Gd3Pd3Cd2Sn (Amm2)

Gd3Pd3Cd2Sn was modelled from GdPdAl (P-62m) by replacing Al by Sn, then replacing 66.7% of the Sn by Cd in an ordered pattern.

We optimised the atoms and lattice with plane-wave PBEsol in our DFT code, keeping the symmetry. For comparison we relaxed it with the hybrid HSE06 (our DFT code) and the machine-learned potential PET-OMat-S.

Computing times, on virtual CPUs of a shared AMD EPYC server
Method | k-points | One run
PBEsol (our DFT code) | 5×5×7 | 2.6 min on 1 CPU
r2SCAN (VASP) | 5×5×7 | not given
HSE06 (our DFT code) | 5×5×7 | 1.7 min on 16 CPUs
PET-OMat-S | n/a | under 1 s on 1 CPU
One run is the wall time to compute the 9-atom cell from scratch, at fixed geometry with those k-points, plus any analysis of its bands, orbitals and charges, which differs between methods.

PBEsol: Without U the 4f levels lie too near the Fermi level. HSE06: An open 4f shell can settle in one of several states, which need not be the lowest. HSE06 tends to make a metal's bands too wide and its moments too large, so a GGA is often nearer to measurement. Bulk Gd3Pd3Cd2Sn was computed with parallel spins. At its relaxed geometry under PBEsol, the lower of two antiparallel starts ends within 15 meV per magnetic atom, so the true order is left open.

Method | Formation energy (eV/atom) | Spin moment per atom (μB) | Volume per atom (Å³) | Bulk modulus (GPa)
PBEsol | −0.779 | 2.40 | 21.36 | n/a
HSE06 | −0.851 | 2.49 | 22.28 | n/a
PET-OMat-S | −0.767 | n/a | 22.66 | 77

It has no band gap in PBEsol. It has none in HSE06 either.

At 0 K, PET-OMat-S finds no imaginary vibration in a supercell of 18 atoms. Its PBEsol energy of mixing from GdPdSn and GdPdCd in the P-62m structure is +8 meV/atom.

The crystal is orthorhombic (Amm2). Its primitive cell in fractional coordinates:
a, b, c = 7.572, 7.521, 3.89 Å; α, β, γ = 90°, 90°, 119.78°
Sn 0 0.253 0.5
Cd 0.2592 0.0014 0.5
Cd 0.7408 0.7422 0.5
Pd 0 0.0062 0
Pd 0.6719 0.3325 0.5
Pd 0.3281 0.6606 0.5
Gd 0 0.5949 0
Gd 0.5917 0.0004 0
Gd 0.4083 0.4087 0